Relaxed structures: Sn4S6SeTe

One point defect at a time was put into Sn4S6SeTe: Se-on-S antisite (site 1 of 4); S vacancy (site 4 of 4). The perfect cell has 24 atoms. Its lattice was held, and the atoms relaxed.

Sn4S6SeTe (Cm), relaxed in HSE06:
{"group": "Cm", "cell": {"a": 12.875, "b": 7.67, "c": 7.449, "beta": 124.37}, "sites": [["S", "2a", 0.366, 0.5, 0.6069], ["S", "2a", 0.3795, 0, 0.6235], ["S", "4b", 0.1167, 0.2663, 0.6218], ["S", "4b", 0.1314, 0.2675, 0.1369], ["Se", "2a", 0.3705, 0, 0.1227], ["Sn", "2a", 0.1229, 0.5, 0.8746], ["Sn", "2a", 0.1236, 0.5, 0.3779], ["Sn", "4b", 0.3748, 0.2481, 0.3808], ["Te", "2a", 0.3919, 0.5, 0.1154]]}

A neutral Se-on-S antisite (site 1 of 4) in Sn4S6SeTe (Cm), 24-atom cell, relaxed in HSE06:
24
Lattice="-2.1889 -3.8351 -6.1642 -2.1889 3.8351 -6.1642 10.6863 3.8351 -6.0729" pbc="T T T"
S 5.174 1.79 -14.591
Se -0.13 0 -11.536
Te 6.633 0 -11.55
Se 6.317 3.835 -11.503
S 3.179 1.782 -11.441
Sn 2.057 0 -9.964
Sn -1.168 1.904 -9.959
Sn 5.273 1.92 -9.932
Sn 8.485 3.835 -9.915
Sn 5.273 5.75 -9.932
S 0.925 -1.79 -8.468
S -2.137 0 -8.474
S 4.204 0 -8.544
S 0.925 1.79 -8.468
S 7.363 2.045 -8.427
Se 4.153 3.835 -8.393
Sn -0.068 0 -6.918
Sn 6.375 3.835 -6.867
Te 2.371 0 -5.419
S -1.072 -1.784 -5.314
S -1.072 1.784 -5.314
S 5.368 2.053 -5.277
Sn 1.021 1.931 -3.795
S -0.051 0 -2.416

A neutral Se-on-S antisite (site 1 of 4) in Sn4S6SeTe (Cm), 24-atom cell, relaxed in PBEsol:
24
Lattice="-2.1706 -3.802 -6.1081 -2.1706 3.802 -6.1081 10.6041 3.802 -6.02" pbc="T T T"
S 5.154 1.812 -14.442
Se -0.134 0 -11.482
Te 6.656 0 -11.474
Se 6.262 3.802 -11.451
S 3.132 1.805 -11.352
Sn 2.034 0 -9.875
Sn -1.158 1.89 -9.869
Sn 5.232 1.902 -9.843
Sn 8.411 3.802 -9.827
Sn 5.232 5.702 -9.843
S 0.939 -1.811 -8.374
S -2.155 0 -8.378
S 4.17 0 -8.423
S 0.939 1.811 -8.374
S 7.324 1.99 -8.334
Se 4.078 3.802 -8.298
Sn -0.063 0 -6.849
Sn 6.327 3.802 -6.802
Te 2.427 0 -5.396
S -1.088 -1.806 -5.279
S -1.088 1.806 -5.279
S 5.302 1.997 -5.244
Sn 1.013 1.912 -3.761
S -0.054 0 -2.349

A neutral Se-on-S antisite (site 1 of 4) in Sn4S6SeTe (Cm), 24-atom cell, relaxed in r2SCAN:
24
Lattice="-2.1873 -3.8385 -6.1733 -2.1873 3.8385 -6.1733 10.7179 3.8385 -6.0957" pbc="T T T"
S 5.209 1.804 -14.618
Se -0.122 0 -11.569
Te 6.674 0 -11.581
S 3.193 1.795 -11.471
Se 6.341 3.839 -11.544
Sn 2.073 0 -9.985
Sn -1.161 1.906 -9.976
Sn 5.296 1.922 -9.956
Sn 5.296 5.755 -9.956
Sn 8.516 3.839 -9.944
S 4.226 0 -8.55
S 0.942 -1.803 -8.479
S -2.147 0 -8.483
S 0.942 1.803 -8.479
S 7.396 2.035 -8.445
Se 4.161 3.839 -8.411
Sn -0.061 0 -6.931
Sn 6.397 3.839 -6.888
Te 2.396 0 -5.434
S -1.076 -1.797 -5.328
S -1.076 1.797 -5.328
S 5.38 2.043 -5.298
Sn 1.026 1.933 -3.803
S -0.046 0 -2.406

A neutral S vacancy (site 4 of 4) in Sn4S6SeTe (Cm), 24-atom cell, relaxed in HSE06:
23
Lattice="-2.1889 -3.8351 -6.1642 -2.1889 3.8351 -6.1642 10.6863 3.8351 -6.0729" pbc="T T T"
S 5.16 1.73 -14.727
Te 6.59 -0.027 -11.701
Se 6.094 3.801 -11.721
S 3.088 1.683 -11.479
Se -0.21 -0.372 -11.33
Sn 8.21 3.844 -10.27
Sn -1.026 1.701 -10.078
Sn 5.2 1.882 -10.031
Sn 5.233 5.74 -10.004
Sn 2.057 -0.093 -9.862
S 4.302 -0.019 -8.564
S 7.348 2.079 -8.61
S 1.124 1.839 -8.486
S 4.273 3.814 -8.526
S 1.092 -1.663 -8.173
S -2.122 0.572 -8.25
Sn 6.31 3.798 -6.963
Sn 0.051 0.255 -6.82
S -1.046 -1.69 -5.322
S 5.332 2.012 -5.29
S -1.158 1.826 -5.209
Te 2.345 0.03 -5.103
Sn 0.858 1.831 -3.163

A neutral S vacancy (site 4 of 4) in Sn4S6SeTe (Cm), 24-atom cell, relaxed in PBEsol:
23
Lattice="-2.1706 -3.802 -6.1081 -2.1706 3.802 -6.1081 10.6041 3.802 -6.02" pbc="T T T"
S 5.163 1.755 -14.551
Se 6.058 3.776 -11.662
Te 6.611 -0.018 -11.585
S 3.026 1.701 -11.392
Se -0.233 -0.398 -11.28
Sn 8.15 3.826 -10.152
Sn -1.023 1.693 -9.996
Sn 5.157 1.872 -9.939
Sn 5.201 5.695 -9.903
Sn 2.032 -0.106 -9.791
S 7.325 2.029 -8.509
S 4.25 -0.013 -8.437
S 1.11 1.863 -8.422
S 4.206 3.785 -8.434
S -2.139 0.497 -8.172
S 1.081 -1.692 -8.086
Sn 6.276 3.76 -6.886
Sn 0.059 0.261 -6.75
S -1.052 -1.699 -5.282
S 5.267 1.946 -5.259
S -1.166 1.882 -5.162
Te 2.406 0.052 -5.084
Sn 0.84 1.812 -3.152

A neutral S vacancy (site 4 of 4) in Sn4S6SeTe (Cm), 24-atom cell, relaxed in r2SCAN:
23
Lattice="-2.1873 -3.8385 -6.1733 -2.1873 3.8385 -6.1733 10.7179 3.8385 -6.0957" pbc="T T T"
S 5.198 1.754 -14.746
Se 6.132 3.811 -11.753
Te 6.635 -0.019 -11.73
S 3.098 1.701 -11.509
Se -0.205 -0.37 -11.365
Sn 8.25 3.858 -10.279
Sn -1.02 1.703 -10.09
Sn 5.223 1.891 -10.053
Sn 5.258 5.75 -10.027
Sn 2.069 -0.094 -9.889
S 4.317 -0.014 -8.57
S 7.383 2.073 -8.621
S 1.124 1.851 -8.5
S 4.277 3.826 -8.541
S -2.13 0.528 -8.272
S 1.102 -1.683 -8.196
Sn 6.333 3.807 -6.98
Sn 0.054 0.246 -6.832
S -1.048 -1.703 -5.317
S 5.345 2.003 -5.313
S -1.155 1.847 -5.221
Te 2.375 0.026 -5.135
Sn 0.867 1.813 -3.184
